Relaxed structures: Zr2NiSi3

One point defect at a time was put into Zr2NiSi3: Si vacancy (site 2 of 2); Ni-on-Si antisite (site 2 of 2); Zr vacancy (next to 2 Ni and 10 Si). The perfect cell has 24 atoms. Its lattice was held, and the atoms relaxed.

Zr2NiSi3 (Fmmm), relaxed in r2SCAN+rVV10:
{"group": "Fmmm", "cell": {"a": 7.371, "b": 7.689, "c": 13.322}, "sites": [["Ni", "8i", 0, 0, 0.1659], ["Si", "8i", 0, 0, 0.327], ["Si", "16m", 0, 0.2412, 0.0863], ["Zr", "8f", 0.25, 0.25, 0.25], ["Zr", "8g", 0.2397, 0, 0.5]]}

A neutral Si vacancy (site 2 of 2) in Zr2NiSi3 (Fmmm), 24-atom cell, relaxed in r2SCAN:
23
Lattice="7.399 0 0 0 7.6996 0 0 -3.8498 6.6692" pbc="T T T"
Zr 1.915 3.891 0.022
Zr 5.484 3.891 0.022
Zr 1.789 7.677 0.01
Zr 5.61 7.677 0.01
Si 3.7 1.873 0.935
Si 0 1.988 1.146
Si 0 5.698 1.149
Si 3.7 5.856 1.159
Ni 3.7 0.048 2.24
Ni 0 3.834 2.227
Si 0 -0.002 2.295
Si 3.7 3.813 2.335
Zr 1.889 1.887 3.328
Zr 5.51 1.887 3.328
Zr 1.865 5.756 3.321
Zr 5.534 5.756 3.321
Ni 0 0.008 4.443
Si 0 3.844 4.369
Si 3.7 -0.145 4.477
Ni 3.7 4.017 4.521
Si 0 -1.857 5.516
Si 0 1.86 5.519
Si 3.7 2.032 5.478

A neutral Si vacancy (site 2 of 2) in Zr2NiSi3 (Fmmm), 24-atom cell, relaxed in PBEsol:
23
Lattice="7.2882 0 0 0 7.688 0 0 -3.844 6.6592" pbc="T T T"
Zr 1.879 3.886 0.022
Zr 5.41 3.886 0.022
Zr 1.765 7.67 0.008
Zr 5.523 7.67 0.008
Si 3.644 1.868 0.914
Si 0 1.985 1.143
Si 0 5.69 1.148
Si 3.644 5.851 1.159
Ni 3.644 0.055 2.243
Ni 0 3.828 2.225
Si 0 -0.003 2.29
Si 3.644 3.804 2.327
Zr 1.858 1.884 3.323
Zr 5.431 1.884 3.323
Zr 1.834 5.749 3.318
Zr 5.455 5.749 3.318
Ni 0 0.012 4.437
Si 0 3.841 4.363
Si 3.644 -0.174 4.484
Ni 3.644 4.017 4.519
Si 0 -1.852 5.508
Si 0 1.861 5.512
Si 3.644 2.019 5.468

A neutral Si vacancy (site 2 of 2) in Zr2NiSi3 (Fmmm), 24-atom cell, relaxed in r2SCAN+rVV10:
23
Lattice="7.3707 0 0 0 7.6894 0 0 -3.8447 6.661" pbc="T T T"
Zr 1.905 3.885 0.022
Zr 5.465 3.885 0.022
Zr 1.784 7.669 0.008
Zr 5.587 7.669 0.008
Si 3.685 1.87 0.929
Si 0 1.986 1.145
Si 0 5.691 1.147
Si 3.685 5.849 1.158
Ni 3.685 0.049 2.239
Ni 0 3.829 2.225
Si 0 -0.002 2.292
Si 3.685 3.807 2.331
Zr 1.881 1.885 3.324
Zr 5.489 1.885 3.324
Zr 1.858 5.748 3.319
Zr 5.513 5.748 3.319
Ni 0 0.009 4.437
Si 0 3.839 4.364
Si 3.685 -0.151 4.475
Ni 3.685 4.014 4.517
Si 0 -1.854 5.51
Si 0 1.857 5.512
Si 3.685 2.027 5.471

A neutral Ni-on-Si antisite (site 2 of 2) in Zr2NiSi3 (Fmmm), 24-atom cell, relaxed in r2SCAN:
24
Lattice="7.399 0 0 0 7.6996 0 0 -3.8498 6.6692" pbc="T T T"
Zr 1.904 3.877 0.008
Zr 5.495 3.877 0.008
Si 3.7 1.849 1.055
Si 0 1.99 1.142
Si 0 5.704 1.154
Si 3.7 5.858 1.158
Ni 3.7 0.021 2.242
Ni 0 3.842 2.227
Si 0 -0.003 2.294
Si 3.7 3.823 2.28
Zr 1.874 1.901 3.325
Zr 5.525 1.901 3.325
Zr 1.883 5.752 3.371
Zr 5.516 5.752 3.371
Si 3.7 -0.064 4.419
Ni 0 0.006 4.445
Ni 3.7 3.827 4.42
Si 0 3.853 4.37
Si 0 -1.856 5.517
Si 0 1.865 5.521
Si 3.7 1.986 5.508
Ni 3.7 -1.883 5.575
Zr 1.816 3.861 6.646
Zr 5.583 3.861 6.646

A neutral Ni-on-Si antisite (site 2 of 2) in Zr2NiSi3 (Fmmm), 24-atom cell, relaxed in PBEsol:
24
Lattice="7.2882 0 0 0 7.688 0 0 -3.844 6.6592" pbc="T T T"
Zr 1.871 3.876 0.01
Zr 5.417 3.876 0.01
Si 3.644 1.847 1.057
Si 0 1.983 1.139
Si 0 5.697 1.154
Si 3.644 5.849 1.157
Ni 3.644 0.023 2.238
Ni 0 3.833 2.222
Si 0 -0.005 2.292
Si 3.644 3.818 2.276
Zr 1.842 1.898 3.32
Zr 5.446 1.898 3.32
Zr 1.852 5.743 3.359
Zr 5.437 5.743 3.359
Si 3.644 -0.064 4.41
Ni 0 0.009 4.442
Si 0 3.848 4.363
Ni 3.644 3.823 4.417
Si 0 -1.853 5.507
Si 0 1.865 5.515
Si 3.644 1.979 5.501
Ni 3.644 -1.882 5.567
Zr 1.789 3.85 6.638
Zr 5.499 3.85 6.638

A neutral Ni-on-Si antisite (site 2 of 2) in Zr2NiSi3 (Fmmm), 24-atom cell, relaxed in r2SCAN+rVV10:
24
Lattice="7.3707 0 0 0 7.6894 0 0 -3.8447 6.661" pbc="T T T"
Zr 1.895 3.871 0.008
Zr 5.476 3.871 0.008
Si 3.685 1.847 1.054
Si 0 1.987 1.141
Si 0 5.697 1.153
Si 3.685 5.85 1.156
Ni 3.685 0.021 2.239
Ni 0 3.836 2.224
Si 0 -0.004 2.291
Si 3.685 3.818 2.277
Zr 1.866 1.899 3.321
Zr 5.505 1.899 3.321
Zr 1.875 5.745 3.367
Zr 5.495 5.745 3.367
Si 3.685 -0.064 4.414
Ni 0 0.006 4.44
Si 0 3.847 4.365
Ni 3.685 3.822 4.415
Si 0 -1.853 5.51
Si 0 1.863 5.515
Si 3.685 1.983 5.501
Ni 3.685 -1.881 5.568
Zr 1.81 3.856 6.638
Zr 5.561 3.856 6.638

A neutral Zr vacancy (next to 2 Ni and 10 Si) in Zr2NiSi3 (Fmmm), 24-atom cell, relaxed in r2SCAN:
{"group": "Cmm2", "cell": {"a": 7.7, "b": 13.338, "c": 7.399}, "sites": [["Ni", "4e", 0, 0.1717, 0.5121], ["Ni", "4e", 0, 0.3338, 0.9873], ["Si", "4e", 0, 0.1719, 0.0109], ["Si", "4e", 0, 0.3329, 0.5045], ["Si", "8f", 0.2348, 0.0853, 0.4884], ["Si", "8f", 0.2424, 0.4144, 0.0061], ["Zr", "2a", 0, 0, 0.7581], ["Zr", "2b", 0, 0.5, 0.2564], ["Zr", "2b", 0, 0.5, 0.7405], ["Zr", "4c", 0.25, 0.25, 0.2499], ["Zr", "4c", 0.25, 0.25, 0.7486]]}

A neutral Zr vacancy (next to 2 Ni and 10 Si) in Zr2NiSi3 (Fmmm), 24-atom cell, relaxed in PBEsol:
{"group": "Cmm2", "cell": {"a": 7.688, "b": 13.318, "c": 7.288}, "sites": [["Ni", "4e", 0, 0.1716, 0.5108], ["Ni", "4e", 0, 0.3338, 0.9866], ["Si", "4e", 0, 0.1719, 0.0124], ["Si", "4e", 0, 0.333, 0.5048], ["Si", "8f", 0.2349, 0.0853, 0.4877], ["Si", "8f", 0.2424, 0.4144, 0.0068], ["Zr", "2a", 0, 0, 0.7583], ["Zr", "2b", 0, 0.5, 0.2559], ["Zr", "2b", 0, 0.5, 0.741], ["Zr", "4c", 0.25, 0.25, 0.2499], ["Zr", "4c", 0.25, 0.25, 0.7488]]}

A neutral Zr vacancy (next to 2 Ni and 10 Si) in Zr2NiSi3 (Fmmm), 24-atom cell, relaxed in r2SCAN+rVV10:
{"group": "Cmm2", "cell": {"a": 7.689, "b": 13.322, "c": 7.371}, "sites": [["Ni", "4e", 0, 0.1718, 0.5115], ["Ni", "4e", 0, 0.3338, 0.9873], ["Si", "4e", 0, 0.1719, 0.0113], ["Si", "4e", 0, 0.333, 0.5046], ["Si", "8f", 0.2346, 0.0853, 0.4881], ["Si", "8f", 0.2425, 0.4144, 0.0064], ["Zr", "2a", 0, 0, 0.7581], ["Zr", "2b", 0, 0.5, 0.2562], ["Zr", "2b", 0, 0.5, 0.7408], ["Zr", "4c", 0.25, 0.25, 0.25], ["Zr", "4c", 0.25, 0.25, 0.7487]]}
